Relaxed structures: Ti2Ni2AlBi

Films of Ti2Ni2AlBi with (110) faces were cut to different thicknesses. Each has the bulk's composition, and bare surfaces. The in-plane lattice was held at the bulk's, and all atoms relaxed.

Ti2Ni2AlBi (I-42d), relaxed in SOGGA (VASP):
{"group": "I-42d", "cell": {"a": 5.826, "c": 11.635}, "sites": [["Al", "4a", 0, 0, 0], ["Bi", "4b", 0, 0, 0.5], ["Ni", "8d", 0.2331, 0.75, 0.125], ["Ti", "8c", 0, 0, 0.242]]}

The (110) surface of Ti2Ni2AlBi (I-42d), 4.1 Å film, relaxed in PBEsol (our DFT code):
12
Lattice="7.1479 -0.0002 0 -2.3737 6.7422 0 0 0 15.2133" pbc="T T F"
Bi 3.507 0.043 6.14
Al -1.063 3.281 6.649
Ni 5.997 0.858 6.767
Ti 1.165 1.713 6.754
Ni 1.223 4.142 6.766
Ti 3.487 5.132 6.914
Ti -0.087 5.132 8.3
Ni 2.423 0.858 8.447
Ni 4.797 4.142 8.447
Ti 4.739 1.713 8.459
Al 2.511 3.281 8.564
Bi 7.081 0.043 9.073

The (110) surface of Ti2Ni2AlBi (I-42d), 4.1 Å film, relaxed in SOGGA (VASP):
12
Lattice="7.1284 -0.0002 0 -2.3673 6.7238 0 0 0 15.2133" pbc="T T F"
Bi 3.499 0.048 6.152
Al -1.07 3.276 6.653
Ni 1.219 4.134 6.744
Ni 5.981 0.853 6.753
Ti 1.161 1.704 6.755
Ti 3.487 5.114 6.911
Ti -0.077 5.114 8.303
Ni 2.417 0.853 8.46
Ti 4.725 1.704 8.459
Ni 4.783 4.134 8.469
Al 2.494 3.276 8.56
Bi 7.063 0.048 9.062

The (110) surface of Ti2Ni2AlBi (I-42d), 4.1 Å film, relaxed in r2SCAN (our DFT code):
12
Lattice="7.1896 -0.003 0 -2.3902 6.7807 0 0 0 15.2133" pbc="T T F"
Bi 3.527 0.03 6.134
Al -1.057 3.299 6.635
Ni 6.028 0.872 6.772
Ti 1.182 1.743 6.761
Ni 1.229 4.156 6.798
Ti 3.485 5.148 6.912
Ti -0.109 5.149 8.301
Ni 2.433 0.874 8.441
Ni 4.824 4.155 8.415
Ti 4.777 1.741 8.452
Al 2.537 3.297 8.578
Bi 7.121 0.029 9.08

The (110) surface of Ti2Ni2AlBi (I-42d), 6.2 Å film, relaxed in PBEsol (our DFT code):
18
Lattice="7.1479 -0.0002 0 -2.3737 6.7422 0 0 0 17.2786" pbc="T T F"
Bi 3.479 0.076 6.263
Ni 5.966 0.903 6.658
Ti 1.185 1.782 6.683
Ni 1.206 4.154 6.738
Al -1.059 3.284 6.752
Ti 3.412 5.073 6.801
Ti 4.758 1.692 8.639
Al 2.433 3.339 8.639
Ni 4.737 4.123 8.58
Ti 0.119 4.977 8.639
Bi -2.298 6.689 8.639
Ni 2.458 0.905 8.698
Ti 1.122 1.839 10.478
Ni 1.256 4.226 10.541
Al 1.325 6.65 10.526
Ni 5.903 0.814 10.621
Ti 3.487 5.032 10.596
Bi 5.857 3.435 11.015

The (110) surface of Ti2Ni2AlBi (I-42d), 6.2 Å film, relaxed in SOGGA (VASP):
18
Lattice="7.1284 -0.0002 0 -2.3673 6.7238 0 0 0 17.2786" pbc="T T F"
Bi 3.47 0.075 6.273
Ni 5.951 0.896 6.652
Ti 1.183 1.775 6.686
Ni 1.201 4.146 6.73
Al -1.059 3.276 6.756
Ti 3.408 5.057 6.801
Ti 4.746 1.687 8.639
Al 2.422 3.332 8.639
Ni 4.727 4.115 8.588
Ti 0.117 4.965 8.639
Bi -2.297 6.674 8.639
Ni 2.449 0.899 8.691
Ti 1.123 1.83 10.477
Ni 1.249 4.213 10.548
Al 1.319 6.635 10.523
Ni 5.892 0.813 10.627
Ti 3.48 5.018 10.593
Bi 5.842 3.426 11.005

The (110) surface of Ti2Ni2AlBi (I-42d), 6.2 Å film, relaxed in r2SCAN (our DFT code):
18
Lattice="7.1896 -0.003 0 -2.3902 6.7807 0 0 0 17.2786" pbc="T T F"
Bi 3.502 0.075 6.25
Ni 6 0.913 6.666
Ti 1.197 1.797 6.669
Ni 1.211 4.17 6.743
Al -1.054 3.294 6.751
Ti 3.42 5.094 6.799
Ti 4.774 1.707 8.639
Al 2.445 3.357 8.639
Ni 4.758 4.146 8.57
Ti 0.115 5.007 8.639
Bi -2.311 6.725 8.639
Ni 2.468 0.913 8.709
Ti 1.13 1.861 10.479
Ni 1.268 4.251 10.535
Al 1.343 6.678 10.527
Ni 5.931 0.815 10.612
Ti 3.501 5.052 10.61
Bi 5.892 3.449 11.028

The (110) surface of Ti2Ni2AlBi (I-42d), 8.3 Å film, relaxed in PBEsol (our DFT code):
24
Lattice="7.1479 -0.0002 0 -2.3737 6.7422 0 0 0 19.344" pbc="T T F"
Bi 3.47 0.059 6.193
Ni 5.958 0.89 6.712
Ti 1.187 1.79 6.674
Al -1.035 3.292 6.802
Ni 1.225 4.156 6.784
Ti 3.408 5.06 6.785
Ni 4.695 4.15 8.523
Ni 2.453 0.889 8.632
Ti 4.67 1.65 8.58
Ti 0.159 5.088 8.64
Al 2.398 3.345 8.701
Bi -2.329 6.711 8.73
Bi -1.143 3.34 10.614
Al 1.211 6.716 10.643
Ti 1.346 1.717 10.704
Ni 1.266 4.261 10.712
Ni 5.882 0.778 10.821
Ti 3.483 5.021 10.764
Al -2.222 6.663 12.542
Ni 2.412 0.785 12.56
Ti 4.595 1.688 12.559
Ni 4.771 4.261 12.632
Ti 0 5.161 12.67
Bi 2.283 3.43 13.151

The (110) surface of Ti2Ni2AlBi (I-42d), 8.3 Å film, relaxed in SOGGA (VASP):
24
Lattice="7.1284 -0.0002 0 -2.3673 6.7238 0 0 0 19.344" pbc="T T F"
Bi 3.461 0.059 6.207
Ni 5.944 0.882 6.708
Ti 1.184 1.781 6.677
Al -1.035 3.283 6.811
Ni 1.22 4.148 6.778
Ti 3.404 5.047 6.789
Ni 4.685 4.142 8.533
Ni 2.444 0.884 8.631
Ti 4.659 1.644 8.587
Ti 0.158 5.075 8.641
Al 2.388 3.336 8.699
Bi -2.324 6.697 8.73
Bi -1.14 3.335 10.614
Al 1.205 6.698 10.645
Ti 1.341 1.713 10.703
Ni 1.26 4.246 10.713
Ni 5.868 0.781 10.811
Ti 3.475 5.006 10.757
Al -2.219 6.645 12.533
Ni 2.403 0.786 12.566
Ti 4.587 1.685 12.555
Ni 4.76 4.244 12.636
Ti 0 5.143 12.667
Bi 2.277 3.421 13.137

The (110) surface of Ti2Ni2AlBi (I-42d), 8.3 Å film, relaxed in r2SCAN (our DFT code):
24
Lattice="7.1896 -0.003 0 -2.3902 6.7807 0 0 0 19.344" pbc="T T F"
Bi 3.49 0.049 6.17
Ni 5.981 0.908 6.704
Ti 1.204 1.821 6.658
Al -1.033 3.315 6.789
Ni 1.236 4.173 6.79
Ti 3.414 5.061 6.775
Ni 4.723 4.166 8.516
Ni 2.467 0.897 8.629
Ti 4.692 1.662 8.562
Ti 0.158 5.115 8.641
Al 2.414 3.364 8.705
Bi -2.348 6.746 8.708
Bi -1.153 3.356 10.636
Al 1.219 6.754 10.639
Ti 1.353 1.724 10.703
Ni 1.272 4.287 10.715
Ni 5.918 0.776 10.828
Ti 3.497 5.053 10.782
Ni 2.431 0.782 12.554
Ti 4.609 1.671 12.569
Ni 4.786 4.299 12.64
Al -2.228 6.705 12.555
Ti 0.009 5.211 12.686
Bi 2.295 3.44 13.174

The (110) surface of Ti2Ni2AlBi (I-42d), 10.3 Å film, relaxed in PBEsol (our DFT code):
30
Lattice="7.1479 -0.0002 0 -2.3737 6.7422 0 0 0 21.4094" pbc="T T F"
Bi 3.463 0.05 6.213
Ni 5.939 0.909 6.67
Ti 1.204 1.804 6.659
Al -1.029 3.298 6.807
Ni 1.226 4.147 6.799
Ti 3.395 5.024 6.791
Ni 4.698 4.146 8.548
Ti 4.68 1.657 8.58
Bi -2.327 6.717 8.647
Ni 2.451 0.889 8.658
Al 2.391 3.331 8.731
Ti 0.154 5.088 8.661
Al 3.569 0.003 10.705
Ni 5.917 0.775 10.747
Ti 1.268 1.633 10.705
Bi -1.186 3.37 10.705
Ni 1.248 4.275 10.662
Ti 3.495 5.117 10.705
Al 0.04 0.009 12.679
Ti 4.787 1.536 12.748
Ni 2.363 0.764 12.751
Bi 2.427 3.336 12.762
Ti 0.005 5.149 12.83
Ni 4.81 4.305 12.861
Ni 6.03 0.837 14.61
Al -1.066 3.246 14.602
Ti 3.55 5.242 14.618
Ni 1.128 4.21 14.739
Ti 1.085 1.636 14.751
Bi 3.49 0.088 15.197

The (110) surface of Ti2Ni2AlBi (I-42d), 10.3 Å film, relaxed in SOGGA (VASP):
30
Lattice="7.1284 -0.0002 0 -2.3673 6.7238 0 0 0 21.4094" pbc="T T F"
Bi 3.454 0.049 6.228
Ni 5.925 0.899 6.67
Ti 1.201 1.794 6.664
Al -1.028 3.288 6.817
Ni 1.222 4.139 6.795
Ti 3.393 5.012 6.797
Ti 4.669 1.651 8.587
Ni 4.688 4.139 8.56
Ni 2.442 0.884 8.658
Al 2.383 3.322 8.731
Ti 0.152 5.074 8.663
Bi -2.322 6.702 8.653
Al 3.557 0.005 10.705
Ni 5.902 0.777 10.745
Ti 1.261 1.631 10.705
Bi -1.183 3.362 10.705
Ni 1.24 4.26 10.665
Ti 3.486 5.103 10.705
Al 0.038 0.011 12.678
Ti 4.774 1.533 12.746
Ni 2.358 0.765 12.751
Bi 2.416 3.327 12.757
Ni 4.794 4.289 12.849
Ti 0.006 5.133 12.822
Ni 6.01 0.834 14.614
Al -1.062 3.24 14.592
Ti 3.541 5.22 14.612
Ti 1.087 1.633 14.746
Ni 1.133 4.198 14.739
Bi 3.481 0.088 15.181

The (110) surface of Ti2Ni2AlBi (I-42d), 10.3 Å film, relaxed in r2SCAN (our DFT code):
30
Lattice="7.1896 -0.003 0 -2.3902 6.7807 0 0 0 21.4094" pbc="T T F"
Bi 3.48 0.038 6.186
Ti 1.225 1.84 6.644
Ni 5.956 0.932 6.657
Al -1.026 3.325 6.791
Ni 1.238 4.163 6.804
Ti 3.399 5.017 6.773
Ni 4.72 4.163 8.534
Ti 4.699 1.665 8.556
Bi -2.345 6.751 8.617
Ni 2.464 0.896 8.655
Al 2.404 3.349 8.734
Ti 0.158 5.118 8.663
Al 3.594 -0.001 10.705
Ni 5.955 0.772 10.738
Ti 1.283 1.636 10.705
Bi -1.192 3.388 10.705
Ni 1.259 4.297 10.671
Ti 3.509 5.147 10.705
Al 0.039 0.009 12.675
Ti 4.814 1.537 12.747
Ni 2.373 0.768 12.754
Bi 2.443 3.356 12.793
Ni 4.84 4.332 12.875
Ti -0.001 5.184 12.853
Ni 6.073 0.836 14.606
Al -1.077 3.253 14.619
Ti 3.595 5.295 14.636
Ti 1.071 1.623 14.765
Ni 1.108 4.242 14.752
Bi 3.519 0.094 15.224
